Relaxed structures: YCo4Al

In YCo4Al, one Co atom in 24 (6-fold site) was replaced by Ni, Rh or Pt. All runs used one cell of 36 atoms, in which the atoms and the lattice relaxed.

YCo4Al (P-6m2), spin-polarized, relaxed in r2SCAN:
{"group": "P-6m2", "cell": {"a": 5.04, "c": 3.89}, "sites": [["Al", "1c", "1/3", "2/3", 0], ["Co", "1e", "2/3", "1/3", 0], ["Co", "3k", 0.5029, 0.0059, 0.5], ["Y", "1a", 0, 0, 0]]}

YCo4Al (P-6m2), spin-polarized, relaxed in PBEsol:
{"group": "P-6m2", "cell": {"a": 4.971, "c": 3.83}, "sites": [["Al", "1c", "1/3", "2/3", 0], ["Co", "1e", "2/3", "1/3", 0], ["Co", "3k", 0.5036, 0.0072, 0.5], ["Y", "1a", 0, 0, 0]]}

YCo4Al (P-6m2), spin-polarized, relaxed in r2SCAN+rVV10:
{"group": "P-6m2", "cell": {"a": 5.023, "c": 3.879}, "sites": [["Al", "1e", "2/3", "1/3", 0], ["Co", "1c", "1/3", "2/3", 0], ["Co", "3k", 0.0058, 0.5029, 0.5], ["Y", "1a", 0, 0, 0]]}

Ni substituting for Co (6-fold site) in YCo4Al (P-6m2), 1 in 24, spin-polarized, relaxed in r2SCAN:
{"group": "R32", "cell": {"a": 8.712, "c": 23.42}, "sites": [["Al", "9d", 0, 0.3348, 0], ["Al", "9e", 0, 0.3323, 0.5], ["Co", "3b", 0, 0, 0.5], ["Co", "6c", 0, 0, 0.1672], ["Co", "6c", 0, 0, 0.3333], ["Co", "18f", 0.0001, 0.1643, 0.2501], ["Co", "18f", 0.0003, 0.1637, 0.9159], ["Co", "18f", 0.0003, 0.164, 0.4166], ["Ni", "3a", 0, 0, 0], ["Y", "9d", 0, 0.6703, 0], ["Y", "9e", 0, 0.666, 0.5]]}

Ni substituting for Co (6-fold site) in YCo4Al (P-6m2), 1 in 24, spin-polarized, relaxed in PBEsol:
{"group": "R32", "cell": {"a": 8.597, "c": 23.041}, "sites": [["Al", "9d", 0, 0.333, 0], ["Al", "9e", 0, 0.3345, 0.5], ["Co", "3a", 0, 0, 0], ["Co", "6c", 0, 0, 0.1664], ["Co", "6c", 0, 0, 0.3329], ["Co", "18f", 0, 0.1629, 0.4161], ["Co", "18f", 0.0006, 0.1634, 0.7501], ["Co", "18f", 0.0007, 0.1636, 0.9167], ["Ni", "3b", 0, 0, 0.5], ["Y", "9d", 0, 0.6663, 0], ["Y", "9e", 0, 0.669, 0.5]]}

Ni substituting for Co (6-fold site) in YCo4Al (P-6m2), 1 in 24, spin-polarized, relaxed in r2SCAN+rVV10:
{"group": "R32", "cell": {"a": 8.681, "c": 23.357}, "sites": [["Al", "9d", 0, 0.3323, 0], ["Al", "9e", 0, 0.3348, 0.5], ["Co", "3a", 0, 0, 0], ["Co", "6c", 0, 0, 0.1667], ["Co", "6c", 0, 0, 0.3328], ["Co", "18f", 0.0001, 0.1643, 0.7501], ["Co", "18f", 0.0002, 0.1636, 0.4159], ["Co", "18f", 0.0003, 0.164, 0.9166], ["Ni", "3b", 0, 0, 0.5], ["Y", "9d", 0, 0.666, 0], ["Y", "9e", 0, 0.6702, 0.5]]}

Rh substituting for Co (6-fold site) in YCo4Al (P-6m2), 1 in 24, spin-polarized, relaxed in r2SCAN:
{"group": "R32", "cell": {"a": 8.728, "c": 23.555}, "sites": [["Al", "9d", 0, 0.3297, 0], ["Al", "9e", 0, 0.3291, 0.5], ["Co", "3a", 0, 0, 0], ["Co", "6c", 0, 0, 0.167], ["Co", "6c", 0, 0, 0.3323], ["Co", "18f", 0, 0.1645, 0.2498], ["Co", "18f", 0.0004, 0.1637, 0.0836], ["Co", "18f", 0.0004, 0.1661, 0.586], ["Rh", "3b", 0, 0, 0.5], ["Y", "9d", 0, 0.6647, 0], ["Y", "9e", 0, 0.6632, 0.5]]}

Rh substituting for Co (6-fold site) in YCo4Al (P-6m2), 1 in 24, spin-polarized, relaxed in PBEsol:
{"group": "R32", "cell": {"a": 8.602, "c": 23.217}, "sites": [["Al", "9d", 0, 0.327, 0], ["Al", "9e", 0, 0.3292, 0.5], ["Co", "3b", 0, 0, 0.5], ["Co", "6c", 0, 0, 0.1684], ["Co", "6c", 0, 0, 0.3331], ["Co", "18f", 0.0001, 0.1643, 0.7496], ["Co", "18f", 0.0004, 0.1649, 0.0863], ["Co", "18f", 0.0004, 0.1631, 0.5837], ["Rh", "3a", 0, 0, 0], ["Y", "9d", 0, 0.6607, 0], ["Y", "9e", 0, 0.6642, 0.5]]}

Rh substituting for Co (6-fold site) in YCo4Al (P-6m2), 1 in 24, spin-polarized, relaxed in r2SCAN+rVV10:
{"group": "R32", "cell": {"a": 8.697, "c": 23.493}, "sites": [["Al", "9d", 0, 0.3291, 0], ["Al", "9e", 0, 0.3297, 0.5], ["Co", "3b", 0, 0, 0.5], ["Co", "6c", 0, 0, 0.1678], ["Co", "6c", 0, 0, 0.3331], ["Co", "18f", 0, 0.1645, 0.7498], ["Co", "18f", 0.0003, 0.1638, 0.5836], ["Co", "18f", 0.0004, 0.1661, 0.086], ["Rh", "3a", 0, 0, 0], ["Y", "9d", 0, 0.6631, 0], ["Y", "9e", 0, 0.6647, 0.5]]}

Pt substituting for Co (6-fold site) in YCo4Al (P-6m2), 1 in 24, spin-polarized, relaxed in r2SCAN:
{"group": "R32", "cell": {"a": 8.732, "c": 23.611}, "sites": [["Al", "9d", 0, 0.3301, 0], ["Al", "9e", 0, 0.3285, 0.5], ["Co", "3b", 0, 0, 0.5], ["Co", "6c", 0, 0, 0.1683], ["Co", "6c", 0, 0, 0.333], ["Co", "18f", 0.0001, 0.1635, 0.5837], ["Co", "18f", 0.0002, 0.1649, 0.2502], ["Co", "18f", 0.0003, 0.1666, 0.0868], ["Pt", "3a", 0, 0, 0], ["Y", "9d", 0, 0.6635, 0], ["Y", "9e", 0, 0.6639, 0.5]]}

Pt substituting for Co (6-fold site) in YCo4Al (P-6m2), 1 in 24, spin-polarized, relaxed in PBEsol:
{"group": "R32", "cell": {"a": 8.616, "c": 23.235}, "sites": [["Al", "9d", 0, 0.328, 0], ["Al", "9e", 0, 0.3285, 0.5], ["Co", "3a", 0, 0, 0], ["Co", "6c", 0, 0, 0.1669], ["Co", "6c", 0, 0, 0.3313], ["Co", "18f", 0.0001, 0.1628, 0.9162], ["Co", "18f", 0.0005, 0.1658, 0.5869], ["Co", "18f", 0.0005, 0.1644, 0.7504], ["Pt", "3b", 0, 0, 0.5], ["Y", "9d", 0, 0.6634, 0], ["Y", "9e", 0, 0.661, 0.5]]}

Pt substituting for Co (6-fold site) in YCo4Al (P-6m2), 1 in 24, spin-polarized, relaxed in r2SCAN+rVV10:
{"group": "R32", "cell": {"a": 8.701, "c": 23.548}, "sites": [["Al", "9d", 0, 0.3299, 0], ["Al", "9e", 0, 0.3284, 0.5], ["Co", "3b", 0, 0, 0.5], ["Co", "6c", 0, 0, 0.1683], ["Co", "6c", 0, 0, 0.333], ["Co", "18f", 0.0001, 0.1635, 0.5837], ["Co", "18f", 0.0002, 0.1649, 0.2502], ["Co", "18f", 0.0003, 0.1666, 0.0868], ["Pt", "3a", 0, 0, 0], ["Y", "9d", 0, 0.6633, 0], ["Y", "9e", 0, 0.6639, 0.5]]}
